Crystal record: RuCuGa (I4mm)

RuCuGa was derived from RuCuAl (I4mm; itself made from RuAl2 by substitution) by replacing Al by Ga.

Method
PBEsol: plane-wave DFT (VASP), gave the structure
PET-OMAD-S: machine-learned potential, relaxed for itself

Computing times, on virtual CPUs of a shared server
Method | k-points | One run
PBEsol (VASP) | 12×12×12 | 44 s on 1 CPU
PET-OMAD-S | n/a | under 1 s on 1 CPU
One run is the wall time to compute the 3-atom cell from scratch, at fixed geometry with those k-points, plus any analysis of its bands, orbitals and charges, which differs between methods.

A machine-learned potential finds that this structure, once disturbed, distorts and gains at least 28 meV per atom. The density of states is a broadened average over interpolated bands, and can be 20% or more from the value at the Fermi level itself. The Fermi velocity is from interpolated bands, which at times puts it 10 to 20% too low. The k-mesh alone can make changes of about 3% in the density of states, so its trend here is hardly resolved.

Structure
data_RuCuGa
_symmetry_space_group_name_H-M 'I4mm'
_symmetry_Int_Tables_number 107
_cell_length_a 2.983
_cell_length_b 2.983
_cell_length_c 8.714
_cell_angle_alpha 90
_cell_angle_beta 90
_cell_angle_gamma 90
loop_
_atom_site_label
_atom_site_fract_x
_atom_site_fract_y
_atom_site_fract_z
Ga1 0 0 0.332
Cu1 0 0 0.6722
Ru1 0 0 0.9958

Properties
Property | PBEsol | PET-OMAD-S
Formation energy (eV/atom) | 0.010 | −0.027
Volume per atom (Å³) | 12.92 | 12.86
Bulk modulus (GPa) | n/a | 183
Density of states at E_F (states/eV per atom) | 0.96 | n/a
Mean Fermi velocity (10⁵ m/s) | 3.0 | n/a

It has no band gap in PBEsol, and the states at the Fermi level are mainly Ru d.

Stability
At 0 K, PET-OMAD-S finds it unstable, with imaginary vibration in a supercell of 24 atoms (down to 69i cm⁻¹).